Trigonal Li4AgCl5 from first principles

This crystal was derived from Li4CuBr5 (R3m) by replacing Cu by Ag, then replacing Br by Cl.

How was it computed?
Our DFT code relaxed the cell in r2SCAN, with our DFT code's soft PAW datasets, plane waves to 500 eV, Gaussian smearing of 0.02 eV. That geometry also served for the hybrid HSE06 (our DFT code). A copy was also relaxed with PBEsol (our DFT code).

Computing times, on virtual CPUs of a shared AMD EPYC server
Method | k-points | One run
r2SCAN (our DFT code) | 7×7×7 | 1.6 min on 1 CPU
PBEsol (our DFT code) | 7×7×7 | 41 s on 1 CPU
r2SCAN+D3(BJ) (our DFT code) | 7×7×7 | 62 s on 1 CPU
TASK (VASP) | 7×7×7 | not given
HSE06 (our DFT code) | 4×4×4 | 92 s on 2 CPUs
PBE0-1/3 (VASP) | 4×4×4 | not given
One run is the wall time to compute the 10-atom cell from scratch, at fixed geometry with those k-points, plus any analysis of its bands, orbitals and charges, which differs between methods.

Where are the atoms?
data_Li4AgCl5
_symmetry_space_group_name_H-M 'R3m'
_symmetry_Int_Tables_number 160
_cell_length_a 3.902
_cell_length_b 3.902
_cell_length_c 49.057
_cell_angle_alpha 90
_cell_angle_beta 90
_cell_angle_gamma 120
loop_
_atom_site_label
_atom_site_fract_x
_atom_site_fract_y
_atom_site_fract_z
Li1 0 0 0.0019
Li2 0 0 0.7968
Li3 0 0 0.6047
Li4 0 0 0.3993
Ag1 0 0 0.1971
Cl1 0 0 0.9539
Cl2 0 0 0.7487
Cl3 0 0 0.5566
Cl4 0 0 0.3513
Cl5 0 0 0.1455

What does the calculation predict?
Property | Method and value
Band gap (eV) | r2SCAN gives 3.20, HSE06 gives 4.21, PBEsol gives 2.66
Formation energy (eV/atom) | r2SCAN gives −1.768, PBEsol gives −1.573
Volume per atom (Å³) | r2SCAN gives 21.57, PBEsol gives 21.16
Bulk modulus (GPa) | PBEsol gives 26

In r2SCAN the gap is direct; the valence edge is mainly Cl p and Ag d. PBE0-1/3 typically makes a semiconductor's gap 1.1 eV too wide. The hybrid PBE0-1/3 in the program VASP disagrees on the band gap, giving 5.69 eV.

What is known of its stability?
At 0 K, r2SCAN finds a vibration that is very soft or unstable, though local-orbital vdW-DF-C09 in the program SIESTA finds no imaginary vibration at the zone centre.